Relaxed structures: ScHfSi

Films of ScHfSi with (11-20) faces were cut to different thicknesses. Each has the bulk's composition, and bare surfaces. Indices refer to the conventional cell of the ordered crystal (P63/mmc). The in-plane lattice was held at the bulk's, and all atoms relaxed.

The (11-20) surface of ScHfSi (P63/mmc), 4.7 Å film, relaxed in PBEsol (GPAW):
12
Lattice="5.7377 0 0 0 8.0742 0 0 0 15.3308" pbc="T T F"
Sc 4.303 1.173 6.108
Sc 1.434 6.901 6.108
Si 1.434 1.6 6.646
Si 4.303 6.474 6.646
Hf 0 4.037 6.831
Hf 2.869 4.037 6.831
Hf 0 0 8.5
Hf 2.869 0 8.5
Si 4.303 2.437 8.684
Si 1.434 5.637 8.684
Sc 1.434 2.864 9.222
Sc 4.303 5.21 9.222

The (11-20) surface of ScHfSi (P63/mmc), 9.3 Å film, relaxed in PBEsol (GPAW):
24
Lattice="5.7377 0 0 0 8.0742 0 0 0 19.9925" pbc="T T F"
Sc 4.303 1.174 5.86
Sc 1.434 6.9 5.86
Si 1.434 1.614 6.379
Si 4.303 6.46 6.379
Hf 0 4.037 6.599
Hf 2.869 4.037 6.599
Hf 0 0 8.215
Hf 2.869 0 8.215
Si 4.303 2.496 8.459
Si 1.434 5.578 8.459
Sc 1.434 2.809 9.093
Sc 4.303 5.265 9.093
Sc 4.303 1.228 10.9
Sc 1.434 6.846 10.9
Si 1.434 1.541 11.533
Si 4.303 6.533 11.533
Hf 0 4.037 11.777
Hf 2.869 4.037 11.777
Hf 0 0 13.394
Hf 2.869 0 13.394
Si 4.303 2.423 13.614
Si 1.434 5.651 13.614
Sc 1.434 2.863 14.132
Sc 4.303 5.211 14.132
